Relaxed structures: MoSn4S10

Sheets with different numbers of (001) layers were taken from layered MoSn4S10, stacked as in the bulk. Indices refer to the conventional cell of the ordered crystal (C2/m). On the hexagonal axes of the simpler crystal in which Mo and Sn aren't told apart, (001) is of the type {0001}. Each sheet stands free in vacuum, and its atoms and in-plane lattice relaxed.

MoSn4S10 (C2/m), spin-polarized, relaxed in rVV10:
{"group": "C2/m", "cell": {"a": 6.473, "b": 18.774, "c": 5.642, "beta": 90.62}, "sites": [["Mo", "2b", 0, 0.5, 0], ["S", "4i", 0.1912, 0, 0.7502], ["S", "8j", 0.1549, 0.4068, 0.7493], ["S", "8j", 0.1668, 0.2003, 0.7359], ["Sn", "4g", 0, 0.0999, 0], ["Sn", "4g", 0, 0.3004, 0]]}

A sheet of MoSn4S10 (C2/m), 1 layer, spin-polarized, relaxed in r2SCAN+rVV10:
15
Lattice="6.3105 0 0 -3.1553 9.1314 0 0 0 15.9797" pbc="T T F"
S -1.049 3.653 6.522
S 2.106 5.478 6.522
S 5.172 0 6.59
S 2.142 1.758 6.577
S -1.013 7.373 6.577
Mo 3.155 0 7.99
Sn 0 1.834 7.99
Sn 3.155 3.643 7.99
Sn 0 5.489 7.99
Sn 3.155 7.298 7.99
S 1.138 0 9.39
S 4.168 1.758 9.402
S 1.013 7.373 9.402
S 1.049 3.653 9.458
S 4.204 5.478 9.458

A sheet of MoSn4S10 (C2/m), 1 layer, spin-polarized, relaxed in rVV10:
15
Lattice="6.4258 0 0 -3.2129 9.3342 0 0 0 15.9797" pbc="T T F"
S -1.082 3.749 6.487
S 2.131 5.585 6.487
S 5.184 0 6.582
S 2.197 1.757 6.564
S -1.016 7.577 6.564
Mo 3.213 0 7.99
Sn 0 1.889 7.99
Sn 3.213 3.726 7.99
Sn 0 5.608 7.99
Sn 3.213 7.446 7.99
S 1.242 0 9.398
S 4.229 1.757 9.416
S 1.016 7.577 9.416
S 1.082 3.749 9.492
S 4.295 5.585 9.492

A sheet of MoSn4S10 (C2/m), 2 layers, spin-polarized, relaxed in r2SCAN+rVV10:
30
Lattice="6.3232 0 0 -3.1616 9.1366 0 0 0 21.6225" pbc="T T F"
S -1.035 3.653 6.402
S 2.127 5.484 6.402
S 5.185 0 6.546
S 2.205 1.71 6.515
S -0.957 7.426 6.515
Sn 0.042 1.834 7.851
Sn 3.168 3.647 7.864
Sn 0.007 5.489 7.864
Sn 3.204 7.303 7.851
Mo 3.173 0 8.115
S 1.147 0 9.35
S 4.222 1.791 9.328
S 1.063 3.66 9.336
S 4.225 5.476 9.336
S 1.061 7.346 9.328
S 5.235 0 12.273
S 2.159 1.791 12.295
S -1.005 3.66 12.286
S 2.157 5.476 12.286
S -1.002 7.346 12.295
Mo 3.208 0 13.507
Sn 0.016 1.834 13.772
Sn 3.213 3.647 13.759
Sn 0.052 5.489 13.759
Sn 3.178 7.303 13.772
S 1.196 0 15.076
S 4.176 1.71 15.107
S 1.015 7.426 15.107
S 1.093 3.653 15.22
S 4.255 5.484 15.22

A sheet of MoSn4S10 (C2/m), 2 layers, spin-polarized, relaxed in rVV10:
30
Lattice="6.4587 0 0 -3.2293 9.3535 0 0 0 21.6225" pbc="T T F"
S 5.292 0 6.411
S 2.217 1.808 6.455
S -1.017 3.772 6.457
S 2.213 5.582 6.457
S -1.013 7.545 6.455
Mo 3.271 0 7.535
Sn 0.014 1.882 8.007
Sn 3.31 3.743 7.966
Sn 0.08 5.61 7.966
Sn 3.243 7.472 8.007
S 1.318 0 9.244
S 4.224 1.671 9.272
S 0.995 7.683 9.272
S 1.139 3.739 9.46
S 4.369 5.614 9.46
S -1.08 3.739 12.162
S 2.15 5.614 12.162
S 5.2 0 12.379
S 2.294 1.671 12.351
S -0.935 7.683 12.351
Sn 0.046 1.882 13.615
Sn 3.275 7.472 13.615
Sn 3.209 3.743 13.657
Sn -0.021 5.61 13.657
Mo 3.247 0 14.088
S 1.226 0 15.211
S 4.302 1.808 15.168
S 1.076 3.772 15.165
S 4.306 5.582 15.165
S 1.072 7.545 15.168
